Relaxed structures: MnHg15S16

A second Mn atom was put on Hg sites at different distances from the first, in Mn-doped HgS. All runs used one cell of 32 atoms, in which the atoms and the lattice relaxed.

MnHg15S16 (I-43m), spin-polarized, relaxed in r2SCAN:
{"group": "I-43m", "cell": {"a": 11.81}, "sites": [["Hg", "6b", 0, 0, 0.5], ["Hg", "24g", 0.0015, 0.2483, 0.2483], ["Mn", "2a", 0, 0, 0], ["S", "8c", 0.1182, 0.1182, 0.1182], ["S", "24g", 0.1249, 0.3743, 0.3743]]}

MnHg15S16 (I-43m), spin-polarized, relaxed in PBEsol:
{"group": "I-43m", "cell": {"a": 11.694}, "sites": [["Hg", "6b", 0, 0, 0.5], ["Hg", "24g", 0.0015, 0.2479, 0.2479], ["Mn", "2a", 0, 0, 0], ["S", "8c", 0.1167, 0.1167, 0.1167], ["S", "24g", 0.1248, 0.3742, 0.3742]]}

MnHg15S16 (I-43m), spin-polarized, relaxed in r2SCAN+rVV10:
{"group": "I-43m", "cell": {"a": 11.744}, "sites": [["Hg", "6b", 0, 0, 0.5], ["Hg", "24g", 0.0019, 0.2484, 0.2484], ["Mn", "2a", 0, 0, 0], ["S", "8c", 0.1181, 0.1181, 0.1181], ["S", "24g", 0.1251, 0.3744, 0.3744]]}

MnHg7S8 (Fmm2), close pair, spin-polarized, relaxed in r2SCAN:
{"group": "Fmm2", "cell": {"a": 16.637, "b": 16.648, "c": 11.758}, "sites": [["Hg", "8c", 0, 0.127, 0.3767], ["Hg", "8d", 0.1215, 0, 0.1219], ["Hg", "8d", 0.1247, 0, 0.628], ["Hg", "16e", 0.1234, 0.2486, 0.6251], ["Hg", "16e", 0.2484, 0.1249, 0.8738], ["Mn", "8c", 0, 0.1236, 0.8754], ["S", "4a", 0, 0, 0.4995], ["S", "4a", 0, 0, 0.9862], ["S", "8b", 0.25, 0.25, 0.0013], ["S", "8c", 0, 0.2426, 0.9935], ["S", "8d", 0.2494, 0, 0.5017], ["S", "16e", 0.1181, 0.1254, 0.7559], ["S", "16e", 0.1254, 0.1246, 0.2495]]}

MnHg7S8 (Fmm2), close pair, spin-polarized, relaxed in PBEsol:
{"group": "Fmm2", "cell": {"a": 16.462, "b": 16.477, "c": 11.632}, "sites": [["Hg", "8c", 0, 0.1273, 0.3734], ["Hg", "8d", 0.121, 0, 0.629], ["Hg", "8d", 0.1243, 0, 0.1211], ["Hg", "16e", 0.1229, 0.2486, 0.1249], ["Hg", "16e", 0.248, 0.1249, 0.8762], ["Mn", "8c", 0, 0.1233, 0.8747], ["S", "4a", 0, 0, 0.2506], ["S", "4a", 0, 0, 0.7664], ["S", "8b", 0.25, 0.25, 0.2484], ["S", "8c", 0, 0.241, 0.7582], ["S", "8d", 0.2492, 0, 0.248], ["S", "16e", 0.1166, 0.1256, 0.9928], ["S", "16e", 0.1256, 0.1245, 0.5006]]}

MnHg7S8 (Fmm2), close pair, spin-polarized, relaxed in r2SCAN+rVV10:
{"group": "Fmm2", "cell": {"a": 16.547, "b": 16.557, "c": 11.691}, "sites": [["Hg", "8c", 0, 0.1268, 0.3729], ["Hg", "8d", 0.1212, 0, 0.6281], ["Hg", "8d", 0.1252, 0, 0.122], ["Hg", "16e", 0.1234, 0.2483, 0.125], ["Hg", "16e", 0.2486, 0.1249, 0.8765], ["Mn", "8c", 0, 0.1237, 0.8745], ["S", "4a", 0, 0, 0.25], ["S", "4a", 0, 0, 0.7641], ["S", "8b", 0.25, 0.25, 0.2487], ["S", "8c", 0, 0.2425, 0.7565], ["S", "8d", 0.2496, 0, 0.2484], ["S", "16e", 0.118, 0.1254, 0.9939], ["S", "16e", 0.1253, 0.1247, 0.5006]]}

MnHg7S8 (P-4m2), far pair, spin-polarized, relaxed in r2SCAN:
{"group": "P-4m2", "cell": {"a": 8.319, "c": 5.882}, "sites": [["Hg", "1b", 0.5, 0.5, 0], ["Hg", "2g", 0, 0.5, 0.9943], ["Hg", "4i", 0.2466, 0.2466, 0.5], ["Mn", "1a", 0, 0, 0], ["S", "4j", 0, 0.2379, 0.7639], ["S", "4k", 0.2489, 0.5, 0.2528]]}

MnHg7S8 (P-4m2), far pair, spin-polarized, relaxed in PBEsol:
{"group": "P-4m2", "cell": {"a": 8.233, "c": 5.815}, "sites": [["Hg", "1b", 0.5, 0.5, 0], ["Hg", "2g", 0, 0.5, 0.9946], ["Hg", "4i", 0.2456, 0.2456, 0.5], ["Mn", "1a", 0, 0, 0], ["S", "4j", 0, 0.2354, 0.7671], ["S", "4k", 0.2488, 0.5, 0.2535]]}

MnHg7S8 (P-4m2), far pair, spin-polarized, relaxed in r2SCAN+rVV10:
{"group": "P-4m2", "cell": {"a": 8.273, "c": 5.848}, "sites": [["Hg", "1b", 0.5, 0.5, 0], ["Hg", "2g", 0, 0.5, 0.9927], ["Hg", "4i", 0.2468, 0.2468, 0.5], ["Mn", "1a", 0, 0, 0], ["S", "4j", 0, 0.2377, 0.7638], ["S", "4k", 0.2486, 0.5, 0.2526]]}
